Relaxed structures from a DFT study of interstitial F in As2Se3 (P21/c)

They can include metastable forms and reference structures, such as a clean host or a free molecule. Learned potentials proposed many of the starting structures, and made any amorphous part.

A periodic cell (As24FSe36, charge -1), relaxed in r2SCAN+rVV10:
61
Lattice="0 9.9959 0 0.1042 0 12.0943 12.9675 0 0.0064" pbc="T T T"
As 3.914 6.888 0.095
As 8.133 6.856 0.123
As 12.376 6.659 0.206
Se 0.102 8.726 1.182
Se 4.533 8.946 1.159
Se 8.726 8.923 1.17
Se 1.912 2.017 1.437
Se 10.563 2.074 1.444
Se 6.22 2.139 1.469
Se 2.476 5.962 1.761
Se 6.613 5.989 1.832
Se 10.681 5.962 1.827
F 0.197 4.589 2.429
As 1.707 7.988 2.829
As 6.051 8.108 2.843
As 10.284 8.088 2.843
As 0.331 2.867 3.186
As 4.785 3.097 3.192
As 9.227 3.078 3.22
Se 4.213 0.958 4.152
Se 8.561 0.957 4.174
Se 0.046 0.519 4.525
Se 0.357 6.888 4.531
Se 8.919 7.033 4.583
Se 4.625 7.091 4.552
Se 10.888 3.701 4.84
Se 1.931 3.779 4.814
Se 6.377 3.86 4.854
As 11.444 1.585 5.947
As 2.645 1.756 5.852
As 7.047 1.804 5.885
As 1.658 8.202 6.141
As 10.394 8.185 6.176
As 6.019 8.294 6.173
Se 10.978 6.112 7.233
Se 2.39 6.156 7.199
Se 6.683 6.237 7.21
Se 4.101 2.989 7.459
Se 8.462 3.005 7.491
Se 12.779 2.908 7.559
Se 0.142 8.978 7.896
Se 4.494 9.111 7.877
Se 8.893 9.071 7.887
As 12.571 6.862 8.908
As 3.916 6.983 8.874
As 8.233 6.993 8.902
As 2.741 1.969 9.197
As 7.016 2.042 9.207
As 11.363 1.927 9.264
Se 2.158 4.072 10.213
Se 10.784 4.068 10.236
Se 6.436 4.161 10.213
Se 11.178 7.899 10.62
Se 2.502 7.99 10.591
Se 6.843 8.075 10.581
Se 4.332 1.216 10.872
Se 8.553 1.236 10.901
Se 12.946 1.151 10.916
As 0.638 3.217 11.93
As 4.903 3.29 11.918
As 9.243 3.282 11.937

A periodic cell (As24FSe36, charge +1), relaxed in r2SCAN+rVV10:
61
Lattice="0 9.9959 0 0.1042 0 12.0943 12.9675 0 0.0064" pbc="T T T"
As 12.403 6.648 0.099
As 8.122 6.847 0.106
F 3.82 7.916 1.027
Se 0.099 8.699 1.14
Se 8.956 8.842 1.177
Se 5.364 9.835 1.392
Se 1.864 1.868 1.506
Se 10.534 2.021 1.508
Se 6.242 2.035 1.609
Se 2.075 5.649 1.764
Se 10.89 5.801 1.823
Se 6.478 6.274 1.799
As 1.656 7.821 2.778
As 10.456 7.924 2.867
As 6.598 8.362 3.028
As 0.443 2.903 3.208
As 9.184 3.081 3.232
As 4.642 3.089 3.348
Se 12.827 0.807 4.252
Se 4.16 0.92 4.279
Se 8.504 0.997 4.256
Se 4.802 7.397 4.449
Se 0.256 6.895 4.539
Se 8.983 6.946 4.565
Se 1.969 3.757 4.886
Se 10.755 3.792 4.91
Se 6.288 3.917 4.885
As 2.647 1.728 5.984
As 11.333 1.711 5.957
As 6.976 1.872 5.956
As 1.665 8.164 6.114
As 10.37 8.2 6.169
As 6.041 8.395 6.282
Se 2.398 6.126 7.133
Se 10.941 6.135 7.226
Se 6.662 6.282 7.208
Se 12.752 2.921 7.567
Se 4.043 2.952 7.582
Se 8.397 3.046 7.564
Se 0.173 8.987 7.849
Se 4.387 9.101 7.939
Se 8.905 9.096 7.898
As 3.892 6.924 8.846
As 12.541 6.876 8.873
As 8.231 7.008 8.903
As 2.66 1.896 9.28
As 11.333 1.907 9.271
As 7.016 1.96 9.264
Se 2.107 4.005 10.317
Se 6.344 4.05 10.294
Se 10.8 4.051 10.261
Se 2.381 7.831 10.554
Se 11.146 7.906 10.587
Se 6.822 8.053 10.606
Se 4.239 1.059 10.933
Se 12.891 1.088 10.932
Se 8.568 1.195 10.95
As 4.785 3.168 11.908
As 0.567 3.113 12.017
As 9.274 3.244 11.968
As 3.64 6.463 12.094

A periodic cell (As24FSe36, charge +3), relaxed in r2SCAN+rVV10:
61
Lattice="0 9.9959 0 0.1042 0 12.0943 12.9675 0 0.0064" pbc="T T T"
As 3.674 6.732 0.137
As 8.165 6.755 0.146
As 12.493 6.646 0.299
Se 4.333 8.822 1.109
Se 8.835 8.816 1.144
Se 0.134 8.76 1.233
Se 1.997 2.034 1.472
Se 6.295 2.129 1.522
Se 10.521 2.096 1.493
Se 6.544 5.957 1.794
Se 2.288 5.926 1.927
Se 10.869 5.896 1.921
As 5.962 8.094 2.763
As 10.363 8.062 2.843
As 1.709 8.066 2.924
As 9.034 3.019 3.15
As 0.647 3.083 3.189
As 4.838 3.125 3.238
Se 8.525 0.892 4.099
Se 4.253 0.952 4.13
Se 12.909 0.976 4.177
Se 4.631 7.096 4.544
Se 0.304 7.024 4.626
Se 8.907 7.135 4.579
Se 2.139 3.837 4.907
Se 6.407 3.823 4.939
Se 10.834 3.837 4.864
As 6.921 1.658 5.793
As 2.775 1.747 5.9
As 11.563 1.743 6.001
As 10.359 8.327 6.118
As 1.753 8.229 6.174
As 6.023 8.296 6.16
Se 9.426 4.518 6.661
F 10.968 6.87 6.958
Se 2.467 6.192 7.22
Se 6.489 6.252 7.315
Se 8.56 2.49 7.446
Se 4.178 2.983 7.51
Se 12.931 2.945 7.596
Se 0.24 9.063 7.928
Se 8.912 9.053 7.924
Se 4.487 9.202 7.865
As 8.217 6.954 8.889
As 3.98 7.068 8.873
As 2.799 1.988 9.224
As 11.458 1.95 9.3
As 0.217 7.117 9.277
As 6.737 1.879 9.515
Se 10.825 4.076 10.248
Se 2.239 4.079 10.265
Se 6.469 4.154 10.255
Se 6.883 7.98 10.624
Se 2.349 8.092 10.558
Se 11.402 7.933 10.661
Se 4.551 1.267 10.879
Se 8.503 1.207 10.99
Se 12.985 1.195 11.003
As 9.253 3.315 11.924
As 0.686 3.261 11.971
As 4.996 3.378 12.042

A periodic cell (As24FSe36, atomic moments summing to 0.7 μB), relaxed in r2SCAN+rVV10:
61
Lattice="0 9.9959 0 0.1042 0 12.0943 12.9675 0 0.0064" pbc="T T T"
As 3.894 6.894 0.1
As 8.112 6.85 0.109
As 12.362 6.69 0.185
Se 0.091 8.737 1.19
Se 4.496 8.95 1.174
Se 8.712 8.906 1.173
Se 1.862 2.005 1.449
Se 10.582 2.05 1.434
Se 6.253 2.139 1.47
Se 2.435 5.958 1.756
Se 6.591 5.985 1.817
Se 10.69 5.956 1.815
F 0.184 4.493 2.486
As 1.706 7.987 2.827
As 6.028 8.097 2.837
As 10.26 8.069 2.844
As 4.815 3.101 3.186
As 9.259 3.066 3.198
As 0.428 2.836 3.274
Se 4.237 0.961 4.158
Se 8.602 0.97 4.191
Se 12.891 0.556 4.41
Se 0.334 6.902 4.534
Se 8.889 7.011 4.574
Se 4.616 7.078 4.553
Se 11.047 3.7 4.74
Se 1.968 3.776 4.862
Se 6.386 3.857 4.86
As 2.705 1.727 5.888
As 7.064 1.806 5.892
As 11.424 1.629 5.963
As 1.667 8.174 6.149
As 10.353 8.176 6.157
As 6.007 8.287 6.168
Se 2.381 6.15 7.219
Se 10.96 6.114 7.212
Se 6.656 6.235 7.218
Se 4.102 2.981 7.487
Se 8.476 3.021 7.482
Se 12.8 2.894 7.558
Se 0.148 9.004 7.878
Se 4.479 9.123 7.87
Se 8.875 9.086 7.87
As 12.548 6.886 8.885
As 3.915 7.004 8.887
As 8.221 7.008 8.892
As 2.737 1.962 9.233
As 7.045 2.044 9.217
As 11.364 1.923 9.262
Se 2.135 4.073 10.225
Se 10.804 4.075 10.217
Se 6.471 4.169 10.218
Se 11.157 7.92 10.604
Se 2.492 8.005 10.599
Se 6.83 8.08 10.578
Se 12.933 1.14 10.921
Se 4.338 1.241 10.912
Se 8.575 1.223 10.899
As 0.594 3.224 11.921
As 4.949 3.324 11.931
As 9.269 3.28 11.92

A periodic cell (As24FSe36, charge +2, atomic moments summing to 0.7 μB), relaxed in r2SCAN+rVV10:
61
Lattice="0 9.9959 0 0.1042 0 12.0943 12.9675 0 0.0064" pbc="T T T"
As 3.54 6.46 0.019
As 12.387 6.66 0.102
As 8.128 6.857 0.119
F 3.873 7.894 1.058
Se 0.094 8.703 1.154
Se 8.922 8.864 1.193
Se 5.382 9.859 1.441
Se 1.859 1.869 1.473
Se 10.531 2.053 1.502
Se 6.243 2.035 1.551
Se 2.058 5.645 1.766
Se 10.856 5.832 1.825
Se 6.503 6.247 1.817
As 1.644 7.808 2.792
As 10.45 7.951 2.882
As 6.656 8.28 3.109
As 0.471 2.911 3.174
As 9.173 3.102 3.23
As 4.585 3.058 3.385
Se 8.497 1.01 4.244
Se 12.873 0.842 4.252
Se 4.19 0.854 4.266
Se 0.235 6.876 4.549
Se 4.822 7.35 4.47
Se 8.968 6.962 4.581
Se 2.17 3.745 4.771
Se 10.76 3.802 4.9
Se 6.229 3.906 4.902
As 11.345 1.727 5.946
As 2.65 1.705 5.984
As 6.974 1.853 5.955
As 1.654 8.133 6.128
As 10.353 8.233 6.194
As 6.026 8.389 6.312
Se 2.376 6.089 7.145
Se 10.878 6.157 7.25
Se 6.676 6.29 7.247
Se 12.775 2.966 7.525
Se 4.06 2.895 7.571
Se 8.389 3.047 7.552
Se 0.161 8.987 7.846
Se 8.876 9.155 7.903
Se 4.358 9.072 7.953
As 3.866 6.892 8.86
As 12.518 6.88 8.874
As 8.237 7.065 8.922
As 11.349 1.945 9.241
As 2.647 1.857 9.267
As 7.018 1.962 9.255
Se 10.818 4.08 10.25
Se 2.125 3.988 10.283
Se 6.337 4.05 10.277
Se 2.373 7.817 10.582
Se 11.142 7.922 10.588
Se 6.785 8.053 10.652
Se 4.23 1.046 10.919
Se 12.886 1.095 10.902
Se 8.605 1.204 10.923
As 4.761 3.17 11.869
As 9.278 3.266 11.946
As 0.567 3.124 11.976

A periodic cell (As24FSe36, charge +3), relaxed in r2SCAN+rVV10:
61
Lattice="0 9.9959 0 0.1042 0 12.0943 12.9675 0 0.0064" pbc="T T T"
As 8.763 3.027 0.043
As 7.984 6.748 0.032
As 3.783 6.744 0.145
As 12.379 6.523 0.248
Se 8.657 8.81 1.05
Se 12.892 8.712 1.062
Se 4.326 8.86 1.117
Se 6.323 1.999 1.394
Se 2.056 1.877 1.536
Se 10.435 2.002 1.466
Se 6.442 5.963 1.744
Se 2.221 5.925 1.809
Se 10.727 5.836 1.877
As 10.19 8.021 2.743
As 1.559 8.052 2.751
As 5.923 8.102 2.763
As 4.913 3.074 3.133
As 0.588 2.997 3.164
As 9.204 3.151 3.274
Se 12.916 0.932 4.243
Se 4.332 0.966 4.166
Se 8.624 1.006 4.208
Se 0.219 7.053 4.533
Se 4.509 7.106 4.474
Se 8.744 7.082 4.474
Se 2.139 3.856 4.806
Se 6.454 3.886 4.783
Se 10.822 3.909 4.906
As 2.816 1.834 5.873
As 11.399 1.838 5.931
As 7.08 1.853 5.888
As 10.135 8.399 5.94
As 5.963 8.324 6.022
As 1.672 8.244 6.076
F 10.758 6.944 6.771
Se 6.426 6.241 7.134
Se 2.313 6.207 7.354
Se 4.223 3.082 7.456
Se 8.489 3.076 7.485
Se 12.844 3.066 7.504
Se 8.714 9.112 7.778
Se 4.497 9.213 7.781
Se 0.139 8.857 7.874
As 8.064 7.005 8.759
As 4.235 7.113 8.862
Se 11.111 5.61 8.993
As 7.04 2.038 9.137
As 11.545 1.999 9.247
As 2.829 2.05 9.16
As 0.77 6.952 9.208
Se 6.528 4.136 10.21
Se 2.285 4.117 10.297
Se 11.07 7.491 10.508
Se 6.693 8.023 10.512
Se 2.662 8.201 10.538
Se 11.09 3.975 10.693
Se 0.165 1.135 10.849
Se 8.644 1.141 10.774
Se 4.391 1.221 10.823
As 4.988 3.263 11.903
As 0.827 3.118 12.028

A periodic cell (As24FSe36, charge +2, atomic moments summing to 0.7 μB), relaxed in r2SCAN+rVV10:
61
Lattice="0 9.9959 0 0.1042 0 12.0943 12.9675 0 0.0064" pbc="T T T"
As 3.84 6.703 0.071
As 8.112 6.737 0.126
As 12.477 6.786 0.122
Se 0.248 8.834 1.163
Se 8.721 8.807 1.163
Se 4.289 8.75 1.289
Se 6.274 1.936 1.489
Se 10.514 1.957 1.46
Se 1.732 2.279 1.574
Se 2.308 5.81 1.769
Se 6.57 5.852 1.81
Se 10.921 5.969 1.822
As 1.902 8 2.673
As 10.295 8.078 2.834
As 6.02 7.933 2.867
As 12.89 3.238 2.955
As 9.055 2.962 3.164
As 4.86 2.836 3.252
Se 8.591 0.845 4.209
Se 12.9 1.177 4.192
Se 4.493 0.653 4.254
Se 0.283 6.915 4.529
Se 1.224 4.787 4.622
Se 4.66 6.899 4.597
Se 8.924 7.032 4.555
Se 10.585 3.854 4.843
Se 6.412 3.709 4.886
F 2.5 2.721 4.991
As 11.33 1.826 5.915
As 3.008 1.351 6.041
As 7.105 1.684 5.956
As 6.08 8.144 6.178
As 10.315 8.23 6.185
As 1.832 8.109 6.27
Se 6.727 6.101 7.241
Se 10.981 6.175 7.237
Se 2.408 6.015 7.258
Se 4.226 2.804 7.532
Se 8.47 2.951 7.55
Se 12.809 2.998 7.467
Se 0.273 9.008 7.868
Se 4.526 8.993 7.875
Se 8.828 9.075 7.908
As 3.977 6.869 8.899
As 8.253 6.948 8.915
As 12.574 6.919 8.904
As 11.39 2.014 9.218
As 2.764 1.888 9.278
As 7.092 1.908 9.26
Se 2.258 4.055 10.193
Se 10.788 4.122 10.219
Se 6.478 4.009 10.281
Se 2.544 7.911 10.574
Se 6.821 7.975 10.617
Se 11.193 8 10.61
Se 8.724 1.165 10.888
Se 12.95 1.231 10.895
Se 4.299 1.113 10.979
As 0.61 3.33 11.845
As 9.277 3.244 11.926
As 4.964 3.172 11.996

A periodic cell (As24FSe36, charge +2, atomic moments summing to 0.6 μB), relaxed in r2SCAN+rVV10:
61
Lattice="0 9.9959 0 0.1042 0 12.0943 12.9675 0 0.0064" pbc="T T T"
As 3.692 6.676 0.177
As 8.15 6.76 0.158
As 12.521 6.701 0.321
Se 4.348 8.778 1.133
Se 8.8 8.84 1.149
Se 0.178 8.805 1.273
Se 2.017 1.979 1.41
Se 6.227 2.066 1.516
Se 10.547 2.127 1.455
Se 6.585 5.918 1.833
Se 2.271 5.873 1.945
Se 10.865 5.944 1.912
As 5.975 8.05 2.791
As 10.367 8.123 2.831
As 1.743 8.024 2.942
As 0.579 3.007 3.158
As 4.739 3.006 3.213
As 9.26 3.194 3.205
Se 4.131 0.857 4.141
Se 12.904 0.92 4.211
Se 8.701 1.058 4.162
Se 4.645 7.006 4.553
Se 8.966 7.173 4.612
Se 11.162 3.958 4.699
Se 0.318 7.061 4.678
Se 2.081 3.792 4.887
Se 6.267 3.764 4.911
As 6.968 1.657 5.782
As 2.696 1.71 5.908
As 11.516 1.891 5.947
As 1.846 8.216 6.191
As 6.043 8.217 6.162
As 10.35 8.431 6.159
Se 9.259 4.564 6.45
F 11.01 7.017 7.031
Se 2.526 6.169 7.245
Se 6.473 6.161 7.343
Se 8.433 2.65 7.502
Se 4.16 2.907 7.498
Se 12.89 3.046 7.588
Se 0.349 9.098 7.927
Se 4.533 9.128 7.885
Se 8.813 9.062 7.916
As 8.223 6.933 8.89
As 4.085 6.984 8.902
As 2.742 1.966 9.236
As 11.438 1.99 9.264
As 0.277 7.148 9.276
As 6.755 1.887 9.482
Se 2.223 4.091 10.241
Se 10.768 4.1 10.21
Se 6.396 4.112 10.276
Se 2.39 8.048 10.578
Se 6.868 7.967 10.628
Se 11.44 7.955 10.66
Se 4.393 1.208 10.908
Se 8.535 1.217 10.964
Se 12.953 1.212 10.97
As 9.229 3.318 11.921
As 0.703 3.255 11.967
As 4.89 3.28 12.05

A periodic cell (As24FSe36, charge +1), relaxed in r2SCAN+rVV10:
61
Lattice="0 9.9959 0 0.1042 0 12.0943 12.9675 0 0.0064" pbc="T T T"
As 3.744 6.794 0.117
As 8.06 6.778 0.121
As 12.349 6.756 0.13
Se 2.266 1.869 1.088
Se 0.062 8.786 1.183
Se 4.411 8.819 1.196
Se 8.669 8.825 1.192
Se 10.507 1.985 1.487
Se 6.205 2.099 1.495
Se 2.226 5.901 1.797
Se 6.54 5.914 1.836
Se 10.82 5.943 1.844
F 12.873 3.685 2.71
As 1.619 7.979 2.85
As 5.964 8.015 2.868
As 10.24 8.044 2.858
As 1.067 2.493 3.247
As 9.126 3.023 3.196
As 4.828 3.117 3.224
Se 12.784 0.754 4.232
Se 8.51 0.906 4.197
Se 4.146 0.982 4.185
Se 0.22 6.954 4.564
Se 4.546 7.005 4.581
Se 8.867 6.998 4.585
Se 6.361 3.817 4.928
Se 10.658 3.809 4.886
Se 1.972 3.836 4.96
As 7.022 1.733 5.922
As 11.313 1.801 5.943
As 2.782 1.797 6.029
As 1.611 8.204 6.152
As 5.948 8.233 6.175
As 10.279 8.209 6.182
Se 2.264 6.178 7.247
Se 6.609 6.2 7.242
Se 10.927 6.165 7.244
Se 8.427 2.934 7.536
Se 12.723 2.975 7.535
Se 4.176 3.033 7.591
Se 0.112 9.088 7.863
Se 4.424 9.12 7.872
Se 8.781 9.1 7.892
As 3.857 7.015 8.892
As 8.187 6.989 8.9
As 12.487 6.986 8.9
As 2.652 2.073 9.228
As 7.043 1.93 9.278
As 11.341 1.938 9.276
Se 6.482 4.086 10.219
Se 2.035 4.183 10.189
Se 10.833 4.06 10.302
Se 2.45 8.031 10.612
Se 6.769 8.005 10.604
Se 11.076 8 10.614
Se 12.968 1.143 10.879
Se 8.609 1.188 10.946
Se 4.14 1.331 11.037
As 0.653 3.202 11.918
As 9.262 3.24 11.993
As 4.991 3.413 11.989

A periodic cell (As24FSe36, charge +1), relaxed in r2SCAN+rVV10:
61
Lattice="0 9.9959 0 0.1042 0 12.0943 12.9675 0 0.0064" pbc="T T T"
As 12.562 6.692 0.123
As 8.289 6.824 0.142
As 3.873 6.704 0.165
Se 4.518 8.812 1.12
Se 9.014 8.898 1.076
Se 0.133 8.771 1.181
Se 10.531 2.036 1.449
Se 1.896 2.012 1.455
Se 6.208 2.05 1.453
Se 10.976 5.829 1.766
Se 2.379 5.925 1.901
Se 6.892 6.111 2.047
As 10.436 7.952 2.781
As 1.771 8.067 2.839
As 6.071 8.279 2.864
As 0.474 3.038 3.155
As 4.775 3.064 3.152
As 9.121 3.051 3.159
Se 4.201 0.948 4.152
Se 12.833 0.937 4.169
Se 8.529 0.957 4.182
Se 8.676 6.832 4.163
Se 0.414 7.048 4.557
Se 4.732 7.169 4.58
Se 2.024 3.825 4.84
Se 6.323 3.851 4.843
Se 10.696 3.853 4.813
F 10.983 8.889 5.601
As 2.687 1.773 5.875
As 7.005 1.8 5.878
As 11.323 1.799 5.883
As 1.804 8.269 6.17
As 6.122 8.322 6.237
As 9.899 7.654 6.261
Se 11.231 5.977 7.21
Se 2.487 6.185 7.156
Se 6.862 6.215 7.189
Se 4.092 2.971 7.492
Se 8.424 2.984 7.495
Se 12.774 2.953 7.506
Se 0.297 9.082 7.888
Se 9.042 9.016 8.015
Se 4.624 9.074 7.975
As 4.021 6.905 8.871
As 12.725 6.974 8.881
As 8.289 6.914 9.018
As 2.693 1.949 9.21
As 11.371 1.936 9.227
As 6.985 1.989 9.193
Se 10.76 4.05 10.22
Se 2.13 4.069 10.211
Se 6.426 4.099 10.212
Se 2.6 7.874 10.606
Se 11.286 7.908 10.587
Se 6.866 7.957 10.673
Se 4.271 1.183 10.887
Se 8.531 1.164 10.866
Se 12.924 1.157 10.911
As 0.616 3.219 11.927
As 4.908 3.239 11.925
As 9.234 3.209 11.908

A periodic cell (As24FSe36, atomic moments summing to 0.7 μB), relaxed in r2SCAN+rVV10:
61
Lattice="0 9.9959 0 0.1042 0 12.0943 12.9675 0 0.0064" pbc="T T T"
As 8.205 6.632 0.111
As 3.825 6.714 0.066
As 11.803 7.216 0.194
Se 9.042 8.642 1.146
Se 4.509 8.77 1.103
Se 0.236 8.912 1.13
Se 10.571 1.947 1.475
Se 1.939 2.019 1.453
Se 6.226 1.992 1.463
Se 2.337 5.854 1.775
Se 6.685 5.889 1.836
Se 11.061 5.655 2.124
As 1.751 7.952 2.765
As 6.069 8.025 2.785
As 10.4 7.801 3
As 0.512 2.991 3.178
As 4.829 3.011 3.187
As 9.151 2.966 3.179
Se 8.557 0.847 4.189
Se 4.23 0.894 4.175
Se 12.902 0.875 4.203
Se 0.392 6.992 4.53
Se 4.678 7.011 4.511
Se 8.853 6.936 4.631
Se 2.059 3.796 4.858
Se 6.406 3.775 4.858
Se 10.698 3.754 4.862
As 7.052 1.715 5.896
As 11.387 1.708 5.913
As 2.737 1.753 5.904
As 6.081 8.208 6.143
As 1.829 8.254 6.07
As 10.305 8.208 6.15
Se 11.113 6.184 7.142
Se 6.687 6.144 7.207
Se 2.418 6.205 7.164
Se 8.46 2.915 7.518
Se 4.136 2.972 7.511
Se 12.758 2.968 7.515
Se 0.283 9.168 7.706
Se 8.794 9.049 7.848
Se 4.578 9.082 7.854
As 12.664 7.084 8.776
As 8.288 6.906 8.855
As 3.982 6.972 8.856
As 7.048 1.912 9.246
As 11.37 1.94 9.24
As 2.716 1.96 9.224
Se 6.486 4.038 10.234
Se 2.136 4.075 10.22
Se 11.083 8.255 10.183
Se 10.761 4.041 10.25
Se 6.93 7.891 10.625
Se 2.566 7.968 10.551
Se 8.601 1.125 10.936
Se 4.275 1.17 10.903
Se 12.969 1.17 10.888
F 0.127 6.113 11.55
As 0.616 3.231 11.94
As 4.945 3.219 11.942
As 9.274 3.176 11.969

A periodic cell (As24FSe36, charge -1), relaxed in r2SCAN+rVV10:
61
Lattice="0 9.9959 0 0.1042 0 12.0943 12.9675 0 0.0064" pbc="T T T"
As 3.705 6.554 0.076
As 12.512 6.743 0.147
As 8.153 6.79 0.118
Se 4.308 8.672 1.142
Se 8.795 8.855 1.141
Se 0.256 8.775 1.157
Se 1.818 1.907 1.5
Se 6.241 1.999 1.465
Se 10.524 2.084 1.501
Se 2.105 5.565 1.526
Se 6.637 5.935 1.825
Se 10.941 5.95 1.856
As 1.858 7.922 2.806
As 5.955 8.05 2.778
As 10.391 8.102 2.804
As 0.463 2.994 3.206
As 4.854 3.046 3.191
As 9.085 3.107 3.197
F 1.928 9.682 3.491
Se 8.536 0.998 4.231
Se 4.467 0.943 4.256
Se 12.661 0.987 4.312
Se 0.297 7.027 4.539
Se 8.954 7.153 4.536
Se 4.618 7.05 4.554
Se 2.089 3.733 4.835
Se 6.403 3.921 4.853
Se 10.593 3.972 4.873
As 2.78 1.69 5.863
As 7.009 1.869 5.936
As 11.232 1.936 5.971
As 1.681 8.229 6.142
As 6.037 8.265 6.153
As 10.387 8.304 6.166
Se 2.35 6.168 7.17
Se 6.748 6.229 7.193
Se 10.97 6.236 7.223
Se 4.091 2.931 7.524
Se 12.759 3.061 7.54
Se 8.406 3.101 7.561
Se 0.176 9.087 7.863
Se 4.515 9.068 7.876
Se 8.849 9.147 7.876
As 3.921 6.926 8.838
As 8.278 7.032 8.894
As 12.551 6.989 8.901
As 2.709 1.874 9.245
As 7.037 2.011 9.25
As 11.364 2.043 9.262
Se 2.18 4.007 10.23
Se 6.391 4.092 10.268
Se 10.772 4.151 10.286
Se 2.499 7.894 10.551
Se 6.826 7.987 10.61
Se 11.179 7.998 10.629
Se 4.296 1.106 10.916
Se 8.613 1.234 10.912
Se 12.892 1.183 10.918
As 0.651 3.227 11.977
As 4.889 3.178 11.964
As 9.245 3.287 11.969

A periodic cell (As48FSe72, charge +2, atomic moments summing to 0.7 μB), relaxed in r2SCAN+rVV10:
121
Lattice="0.1042 9.9959 12.0943 -0.1042 9.9959 -12.0943 -12.9675 9.9959 -0.0064" pbc="T T T"
Se -2.529 12.018 -10.617
Se -6.466 15.86 -10.256
As -11.337 17.983 -9.256
As -3.902 13.051 -8.884
Se -0.253 10.858 -7.888
Se -4.542 10.951 -7.872
Se -12.754 16.982 -7.523
Se -8.482 16.999 -7.503
Se -6.767 13.836 -7.218
Se -2.341 13.803 -7.211
As -10.368 21.712 -6.219
As -1.716 11.739 -6.145
As -6.053 11.8 -6.15
As -2.68 8.253 -5.902
As -11.376 18.233 -5.926
As -7.092 18.255 -5.912
Se -2.058 6.187 -4.876
Se -10.743 16.174 -4.869
Se -2.141 16.213 -4.869
Se -6.439 16.222 -4.83
Se -4.634 13.028 -4.584
Se -0.299 12.989 -4.579
Se -8.998 22.956 -4.602
Se -8.997 13.014 -4.526
Se -4.179 9.102 -4.173
Se -12.887 19.088 -4.203
Se -8.61 19.09 -4.182
Se -4.261 19.149 -4.225
As -4.835 6.98 -3.221
As -0.515 6.98 -3.188
As -9.188 16.964 -3.201
As -4.84 17.047 -3.206
As -0.513 16.954 -3.238
As -10.433 21.948 -2.898
As -6.067 21.95 -2.856
As -10.379 11.983 -2.793
As -6.028 12.011 -2.848
As -1.718 11.997 -2.843
Se -2.341 4.104 -1.849
Se -11.025 14.094 -1.811
Se -6.627 14.115 -1.835
Se -2.281 14.114 -1.839
Se -10.897 24.063 -1.818
Se -6.25 7.981 -1.49
Se -1.978 7.989 -1.497
Se -10.676 17.89 -1.476
Se -1.882 17.96 -1.479
Se -6.216 18.047 -1.45
Se -0.194 1.169 -1.191
Se -8.773 11.192 -1.175
Se -4.452 11.219 -1.19
Se -0.136 11.184 -1.192
Se -8.87 21.076 -1.236
Se -4.482 21.189 -1.185
As -8.324 23.179 -0.231
As -3.825 3.246 -0.123
As -12.546 13.207 -0.101
As -8.115 13.229 -0.118
As -3.804 13.267 -0.124
As -12.462 23.216 -0.116
As -9.497 16.384 0.007
As -4.864 6.738 0.108
As -0.616 6.729 0.102
As -0.474 16.713 0.101
As -4.789 16.835 0.119
As -9.152 26.719 0.1
F -8.986 17.763 1.066
Se -8.521 8.77 1.174
Se -4.254 8.791 1.179
Se -12.936 18.765 1.169
Se -3.992 18.851 1.186
Se -12.806 28.76 1.166
Se -7.667 19.79 1.356
Se -11.121 11.987 1.465
Se -6.706 12.024 1.472
Se -2.416 12.004 1.457
Se -11.089 21.959 1.48
Se -6.782 21.972 1.552
Se -2.106 5.883 1.844
Se -10.975 15.712 1.805
Se -1.972 15.852 1.832
Se -6.389 16.236 1.831
Se -10.655 25.859 1.835
As -6.954 7.978 2.847
As -2.677 8.003 2.839
As -11.342 17.908 2.775
As -2.466 17.967 2.87
As -6.383 18.34 3.001
As -12.528 12.977 3.208
As -8.142 13.022 3.178
As -3.813 13.026 3.189
As -12.497 22.988 3.201
As -8.354 23.036 3.357
Se -8.735 10.898 4.159
Se -4.429 10.925 4.199
Se -0.079 10.885 4.23
Se -8.839 20.882 4.297
Se -8.171 17.371 4.435
Se -4.077 7.018 4.591
Se -12.7 17.003 4.571
Se -3.946 16.993 4.578
Se -6.576 13.844 4.825
Se -10.938 13.771 4.851
Se -2.229 13.8 4.85
Se -10.906 23.823 4.853
As -5.956 11.8 5.907
As -1.615 11.753 5.926
As -10.32 21.783 6.008
As -11.276 18.262 6.132
As -2.662 8.269 6.152
As -6.886 18.385 6.23
Se -10.572 16.216 7.154
Se -6.314 16.259 7.181
Se -4.571 13.01 7.532
Se -0.225 12.996 7.519
Se -12.779 19.077 7.873
Se -8.472 19.148 7.921
As -9.027 16.996 8.85
As -1.645 11.98 9.239
Se -6.632 14.046 10.256
Se -10.458 17.945 10.607
